Relaxed structures: Ta3TiC4

Films of Ta3TiC4 with (100) faces were cut to different thicknesses. Each has the bulk's composition, and bare surfaces. The in-plane lattice was held at the bulk's, and all atoms relaxed.

Ta3TiC4 (I4/mmm), relaxed in r2SCAN (VASP):
{"group": "I4/mmm", "cell": {"a": 4.441, "c": 8.863}, "sites": [["C", "4c", 0, 0.5, 0], ["C", "4e", 0, 0, 0.2527], ["Ta", "2a", 0, 0, 0], ["Ta", "4d", 0, 0.5, 0.25], ["Ti", "2b", 0, 0, 0.5]]}

The (100) surface of Ta3TiC4 (I4/mmm), 4.4 Å film, relaxed in r2SCAN (VASP):
16
Lattice="4.4405 0 0 0 8.863 0 0 0 15.207" pbc="T T F"
C 0 4.432 6.413
C 0 0 6.522
C 2.22 2.197 6.479
C 2.22 6.666 6.479
Ti 2.22 0 6.6
Ta 0 2.225 6.597
Ta 2.22 4.432 6.582
Ta 0 6.638 6.597
Ta 0 0 8.625
Ta 2.22 2.207 8.61
Ti 0 4.432 8.607
Ta 2.22 6.656 8.61
C 0 2.235 8.728
C 2.22 4.432 8.685
C 0 6.628 8.728
C 2.22 0 8.794

The (100) surface of Ta3TiC4 (I4/mmm), 4.4 Å film, relaxed in PBEsol (VASP):
16
Lattice="4.4141 0 0 0 8.8087 0 0 0 15.207" pbc="T T F"
C 0 4.404 6.413
C 0 0 6.517
C 2.207 2.181 6.479
C 2.207 6.628 6.479
Ti 2.207 0 6.611
Ta 0 2.209 6.601
Ta 2.207 4.404 6.586
Ta 0 6.6 6.601
Ta 0 0 8.621
Ta 2.207 2.196 8.606
Ti 0 4.404 8.596
Ta 2.207 6.613 8.606
C 0 2.224 8.728
C 2.207 4.404 8.69
C 0 6.585 8.728
C 2.207 0 8.794

The (100) surface of Ta3TiC4 (I4/mmm), 6.6 Å film, relaxed in r2SCAN (VASP):
24
Lattice="4.4405 0 0 0 8.863 0 0 0 17.4139" pbc="T T F"
C 2.22 2.204 6.435
C 2.22 6.659 6.435
C 0 0 6.457
C 0 4.432 6.453
Ti 2.22 0 6.602
Ta 0 2.205 6.629
Ta 2.22 4.432 6.64
Ta 0 6.658 6.629
Ta 0 0 8.707
C 2.22 0 8.707
C 0 2.237 8.707
Ta 2.22 2.171 8.707
Ti 0 4.432 8.707
C 2.22 4.432 8.707
C 0 6.626 8.707
Ta 2.22 6.692 8.707
Ti 2.22 0 10.812
Ta 0 2.205 10.785
Ta 2.22 4.432 10.774
Ta 0 6.658 10.785
C 0 0 10.957
C 2.22 2.204 10.979
C 0 4.432 10.961
C 2.22 6.659 10.979

The (100) surface of Ta3TiC4 (I4/mmm), 6.6 Å film, relaxed in PBEsol (VASP):
24
Lattice="4.4141 0 0 0 8.8087 0 0 0 17.4139" pbc="T T F"
C 2.207 2.186 6.445
C 2.207 6.622 6.445
C 0 0 6.469
C 0 4.404 6.46
Ti 2.207 0 6.618
Ta 0 2.194 6.636
Ta 2.207 4.404 6.646
Ta 0 6.615 6.636
Ta 0 0 8.707
C 2.207 0 8.707
C 0 2.225 8.707
Ta 2.207 2.166 8.707
Ti 0 4.404 8.707
C 2.207 4.404 8.707
C 0 6.583 8.707
Ta 2.207 6.643 8.707
Ti 2.207 0 10.796
Ta 0 2.194 10.778
Ta 2.207 4.404 10.768
Ta 0 6.615 10.778
C 0 0 10.945
C 2.207 2.186 10.969
C 0 4.404 10.954
C 2.207 6.622 10.969

The (100) surface of Ta3TiC4 (I4/mmm), 8.8 Å film, relaxed in r2SCAN (VASP):
32
Lattice="4.4405 0 0 0 8.863 0 0 0 19.6209" pbc="T T F"
C 2.22 2.198 6.447
C 0 4.432 6.429
C 2.22 6.665 6.447
C 0 0 6.469
Ti 2.22 0 6.611
Ta 0 2.202 6.61
Ta 2.22 4.432 6.616
Ta 0 6.661 6.61
C 2.22 0 8.684
C 0 2.237 8.654
C 2.22 4.432 8.653
C 0 6.626 8.654
Ta 0 0 8.774
Ta 2.22 2.198 8.767
Ti 0 4.432 8.751
Ta 2.22 6.665 8.767
Ta 2.22 4.432 10.847
Ti 2.22 0 10.87
Ta 0 2.234 10.854
C 0 4.432 10.937
Ta 0 6.629 10.854
C 0 0 10.968
C 2.22 2.195 10.967
C 2.22 6.669 10.967
Ta 0 0 13.005
Ta 2.22 2.229 13.011
Ti 0 4.432 13.01
Ta 2.22 6.634 13.011
C 2.22 0 13.192
C 0 2.233 13.174
C 2.22 4.432 13.152
C 0 6.63 13.174

The (100) surface of Ta3TiC4 (I4/mmm), 8.8 Å film, relaxed in PBEsol (VASP):
32
Lattice="4.4141 0 0 0 8.8087 0 0 0 19.6209" pbc="T T F"
C 0 4.404 6.446
C 0 0 6.485
C 2.207 2.183 6.463
C 2.207 6.626 6.463
Ti 2.207 0 6.632
Ta 0 2.192 6.625
Ta 2.207 4.404 6.63
Ta 0 6.617 6.625
C 2.207 0 8.696
C 0 2.226 8.667
C 2.207 4.404 8.666
C 0 6.583 8.667
Ta 0 0 8.772
Ta 2.207 2.185 8.766
Ti 0 4.404 8.758
Ta 2.207 6.623 8.766
Ta 2.207 4.404 10.849
Ti 2.207 0 10.863
Ta 0 2.219 10.855
C 0 4.404 10.925
Ta 0 6.59 10.855
C 0 0 10.955
C 2.207 2.178 10.954
C 2.207 6.63 10.954
Ta 0 0 12.991
Ta 2.207 2.213 12.995
Ti 0 4.404 12.989
Ta 2.207 6.596 12.995
C 2.207 4.404 13.136
C 2.207 0 13.175
C 0 2.222 13.158
C 0 6.587 13.158

The (100) surface of Ta3TiC4 (I4/mmm), 11.0 Å film, relaxed in r2SCAN (VASP):
40
Lattice="4.4405 0 0 0 8.863 0 0 0 21.8279" pbc="T T F"
C 0 0 6.446
C 2.22 2.205 6.422
C 0 4.432 6.434
C 2.22 6.658 6.422
Ti 2.22 0 6.578
Ta 0 2.207 6.598
Ta 2.22 4.432 6.605
Ta 0 6.656 6.598
Ta 0 0 8.733
C 2.22 0 8.697
C 0 2.238 8.687
Ta 2.22 2.187 8.699
Ti 0 4.432 8.735
C 2.22 4.432 8.678
C 0 6.625 8.687
Ta 2.22 6.676 8.699
C 0 0 10.914
Ti 2.22 0 10.914
Ta 0 2.224 10.914
C 2.22 2.197 10.914
C 0 4.432 10.914
Ta 2.22 4.432 10.914
Ta 0 6.639 10.914
C 2.22 6.666 10.914
Ta 0 0 13.095
C 2.22 0 13.131
C 0 2.238 13.141
Ta 2.22 2.187 13.129
Ti 0 4.432 13.092
C 0 6.625 13.141
Ta 2.22 6.676 13.129
C 2.22 4.432 13.15
Ti 2.22 0 15.25
Ta 0 2.207 15.229
Ta 2.22 4.432 15.223
Ta 0 6.656 15.229
C 0 0 15.382
C 2.22 2.205 15.406
C 0 4.432 15.394
C 2.22 6.658 15.406

The (100) surface of Ta3TiC4 (I4/mmm), 11.0 Å film, relaxed in PBEsol (VASP):
40
Lattice="4.4141 0 0 0 8.8087 0 0 0 21.8279" pbc="T T F"
C 2.207 2.187 6.446
C 2.207 6.621 6.446
C 0 0 6.47
C 0 4.404 6.454
Ti 2.207 0 6.611
Ta 0 2.196 6.622
Ta 2.207 4.404 6.627
Ta 0 6.613 6.622
Ta 0 0 8.742
C 2.207 0 8.713
C 0 2.226 8.703
Ta 2.207 2.178 8.714
Ti 0 4.404 8.746
C 2.207 4.404 8.694
C 0 6.582 8.703
Ta 2.207 6.631 8.714
C 0 0 10.914
Ti 2.207 0 10.914
Ta 0 2.208 10.914
C 2.207 2.182 10.914
C 0 4.404 10.914
Ta 2.207 4.404 10.914
Ta 0 6.601 10.914
C 2.207 6.627 10.914
Ta 0 0 13.086
C 2.207 0 13.115
C 0 2.226 13.125
Ta 2.207 2.178 13.114
Ti 0 4.404 13.082
C 2.207 4.404 13.134
C 0 6.582 13.125
Ta 2.207 6.631 13.114
Ti 2.207 0 15.217
Ta 0 2.196 15.206
Ta 2.207 4.404 15.201
Ta 0 6.613 15.206
C 0 0 15.358
C 2.207 2.187 15.381
C 0 4.404 15.374
C 2.207 6.621 15.381
